Computed properties of HfAg2Zn (Fm-3m)

This crystal was derived from HfAu2Zn (Fm-3m) by replacing Au by Ag.

How was it computed?
We optimised the atoms and lattice with plane-wave r2SCAN in our DFT code, keeping the symmetry. For comparison we relaxed it with the hybrid HSE06 (our DFT code).

Computing times, on virtual CPUs of a shared AMD EPYC server
Method | k-points | One run
r2SCAN (our DFT code) | 10×10×10 | 20 s on 1 CPU
MS0 (VASP) | 10×10×10 | not given
SCAN (GPAW) | 10×10×10 | not given
HSE06 (our DFT code) | 8×8×8 | 32 s on 4 CPUs
HISS (our DFT code) | 8×8×8 | 34 s on 4 CPUs
One run is the wall time to compute the 4-atom cell from scratch, at fixed geometry with those k-points, plus any analysis of its bands, orbitals and charges, which differs between methods.

The plasma energy is the unscreened one, from the bands' slopes on the Fermi surface, which was sampled on a fine grid of its own, and not on the k-mesh. It is not the plasmon's energy, which is shifted by transitions between bands. Among metals that have been measured, Drude fits to optical data mostly come within 10% of such values for simple and noble metals. They are up to about 40% lower for transition metals and their compounds, and lower still for strongly correlated ones. Spin-orbit coupling can matter with Hf: in tests on metals with 5d elements, it lowered the plasma energy by 5% typically and 17% at most. The resistivity is only the part that phonons cause in a perfect, ordered crystal, by the Boltzmann equation with harmonic phonons and no thermal expansion. In tests, half of 74 compounds measured 1.1 to 2 times r2SCAN's value, or 1.2 to 2.1 times PBEsol's, in part from their defects. A quarter measured more, carbides often several times as much, and a few about a third less than was computed. Spin-orbit coupling is left out, and can matter with Hf: in tests with Ta, W, Re, Ir and Pt, leaving it out put the resistivity 4 to 36% low. HSE06 tends to make a metal's bands too wide and its moments too large, so a GGA is often nearer to measurement.

Where are the atoms?
The crystal is cubic (Fm-3m). Its primitive cell in JSON:
{"lattice_angstrom": [[0.0, 3.2578, 3.2578], [3.2578, 0.0, 3.2578], [3.2578, 3.2578, 0.0]], "species": ["Zn", "Hf", "Ag", "Ag"], "fractional": [[0.5, 0.5, 0.5], [0.0, 0.0, 0.0], [0.25, 0.25, 0.25], [0.75, 0.75, 0.75]]}

What does the calculation predict?
Formation energy (eV/atom): r2SCAN gives −0.007, HSE06 gives −0.011
Volume per atom (Å³): r2SCAN gives 17.29, HSE06 gives 17.61
Resistivity from phonons at 300 K (mean over directions), in μΩ cm: r2SCAN gives 26.6
Drude plasma energy (mean over directions), in eV: r2SCAN gives 4.86

It has no band gap in r2SCAN. It has none in HSE06 or HISS either.

What is known of its stability?
At 0 K, r2SCAN finds no imaginary vibration in a supercell of 256 atoms, though the machine-learned potential MACE-MPA-0 finds it unstable, with imaginary vibration in a supercell of 32 atoms (down to 32i cm⁻¹).